Relaxed structures: MnO2

One point defect at a time was put into MnO2: O vacancy; Mn vacancy; O interstitial. The perfect cell has 24 atoms. Its lattice was held, and the atoms relaxed.

MnO2 (Pnnm), spin-polarized, relaxed in PBEsol:
{"group": "Pnnm", "cell": {"a": 4.334, "b": 4.405, "c": 2.829}, "sites": [["Mn", "2a", 0, 0, 0], ["O", "4g", 0.2042, 0.8108, 0.5]]}

A neutral O vacancy in MnO2 (Pnnm), 24-atom cell, spin-polarized, relaxed in PBEsol:
23
Lattice="4.3335 4.4055 0 4.3335 -4.4055 0 -4.3335 0 -5.6576" pbc="T T T"
O 0.862 -0.882 -4.256
O -0.915 0.831 -4.257
O 3.505 0.88 -4.259
Mn 2.177 2.213 -4.264
O 0.908 3.604 -4.255
Mn 2.186 -2.185 -4.175
O 1.291 1.36 -2.87
O 1.291 -3.045 -2.787
O 3.065 -1.34 -2.813
Mn 0.008 0.008 -2.839
Mn 4.341 0.008 -2.819
O 3.065 3.066 -2.844
Mn 2.186 2.22 -1.482
O 3.505 -3.525 -1.399
Mn 2.177 -2.193 -1.394
O 5.195 -0.882 -1.401
O 0.908 -0.802 -1.402
O 3.418 0.831 -1.4
O 3.054 -1.349 0
Mn 4.338 0.006 0
O 5.626 1.362 0
O 2.94 2.942 0
Mn 4.252 4.319 0

A neutral Mn vacancy in MnO2 (Pnnm), 24-atom cell, spin-polarized, relaxed in PBEsol:
{"group": "C2/m", "cell": {"a": 8.667, "b": 11.315, "c": 6.18, "beta": 134.53}, "sites": [["Mn", "2b", 0, 0.5, 0], ["Mn", "4g", 0, 0.2376, 0], ["Mn", "4h", 0, 0.1285, 0.5], ["Mn", "4h", 0, 0.3823, 0.5], ["O", "4i", 0.1907, 0.5, 0.6838], ["O", "4i", 0.1951, 0, 0.6883], ["O", "8j", 0.0065, 0.3747, 0.8125], ["O", "8j", 0.0067, 0.1393, 0.798], ["O", "8j", 0.1979, 0.254, 0.691]]}

A neutral O interstitial in MnO2 (Pnnm), 24-atom cell, spin-polarized, relaxed in PBEsol:
25
Lattice="4.3335 4.4055 0 4.3335 -4.4055 0 -4.3335 0 -5.6576" pbc="T T T"
Mn 4.315 0.01 -5.653
O 1.303 -0.347 -4.749
O -0.834 0.804 -4.266
O 3.45 0.903 -4.279
Mn 2.14 2.251 -4.272
O 0.871 3.599 -4.271
Mn 2.233 -2.346 -4.23
O 0.707 -1.231 -3.887
O 3.067 -1.37 -2.886
Mn 4.306 0.014 -2.892
O 1.233 1.396 -2.862
O 1.385 -3.152 -2.797
O 2.946 3.111 -2.815
Mn -0.069 0.021 -2.736
O 3.363 0.873 -1.557
O 5.154 -0.823 -1.485
O 3.437 -3.508 -1.359
Mn 2.182 -2.133 -1.436
O 0.896 -0.773 -1.413
Mn 2.12 2.233 -1.434
Mn 4.297 0.134 -0.16
O 5.534 1.554 -0.1
O 3.139 2.956 -0.063
O 5.625 -3.042 -0.002
O 3.055 -1.291 -0.022
